Relaxed structures: MoReS4

Sheets with different numbers of (010) layers were taken from layered MoReS4, stacked as in the bulk. Indices refer to the conventional cell of the ordered crystal (Pmmn). On the hexagonal axes of the simpler crystal in which Mo and Re aren't told apart, (010) is of the type {0001}. Each sheet stands free in vacuum, and its atoms and in-plane lattice relaxed.

A sheet of MoReS4 (Pmmn), 1 layer, relaxed in PBE+D3(BJ) (VASP):
6
Lattice="5.4943 0 0 0 3.102 0 0 0 16.2686" pbc="T T F"
S 5.032 1.551 6.482
S 2.267 0 6.626
Mo 0.333 0 8.134
Re 3.324 1.551 8.134
S 2.267 0 9.643
S 5.032 1.551 9.786

A sheet of MoReS4 (Pmmn), 2 layers, relaxed in PBE+D3(BJ) (VASP):
12
Lattice="5.466 0 0 0 3.1138 0 0 0 22.2922" pbc="T T F"
S 5.005 1.557 6.486
S 2.261 0 6.617
Mo 0.343 0 8.128
Re 3.293 1.557 8.125
S 2.264 0 9.647
S 5.003 1.557 9.77
S 0.463 0 12.522
S 3.202 1.557 12.645
Re 2.173 0 14.167
Mo 5.123 1.557 14.165
S 3.205 1.557 15.675
S 0.461 0 15.807
